Relaxed structures: ScInAlN3

One point defect at a time was put into ScInAlN3: N vacancy (next to 3 Al and 3 Sc); In-on-Al antisite; In vacancy. The perfect cell has 24 atoms. Its lattice was held, and the atoms relaxed.

A neutral N vacancy (next to 3 Al and 3 Sc) in ScInAlN3 (P3m1), 24-atom cell, spin-polarized, relaxed in PBEsol (VASP):
{"group": "P3m1", "cell": {"a": 6.244, "c": 7.612}, "sites": [["Al", "1b", "1/3", "2/3", 0.661], ["Al", "3d", 0.3467, 0.1733, 0.6662], ["In", "1a", 0, 0, 0.9958], ["In", "3d", 0.0007, 0.5004, 0.9974], ["N", "1b", "1/3", "2/3", 0.177], ["N", "1c", "2/3", "1/3", 0.8077], ["N", "3d", 0.165, 0.3299, 0.8013], ["N", "3d", 0.3328, 0.1664, 0.1764], ["N", "3d", 0.5006, 0.0012, 0.5163], ["Sc", "1c", "2/3", "1/3", 0.3434], ["Sc", "3d", 0.1694, 0.3389, 0.3429]]}

A neutral In-on-Al antisite in ScInAlN3 (P3m1), 24-atom cell, relaxed in PBEsol (VASP):
{"group": "P3m1", "cell": {"a": 6.244, "c": 7.612}, "sites": [["Al", "3d", 0.0012, 0.5006, 0.6621], ["In", "1a", 0, 0, 0.6614], ["In", "1c", "2/3", "1/3", 0.0002], ["In", "3d", 0.1673, 0.3346, 0.9969], ["N", "1a", 0, 0, 0.1784], ["N", "1b", "1/3", "2/3", 0.8071], ["N", "1c", "2/3", "1/3", 0.5126], ["N", "3d", 0.1748, 0.3496, 0.5076], ["N", "3d", 0.3499, 0.175, 0.8143], ["N", "3d", 0.5004, 0.0008, 0.1774], ["Sc", "1b", "1/3", "2/3", 0.339], ["Sc", "3d", 0.3352, 0.1676, 0.3421]]}
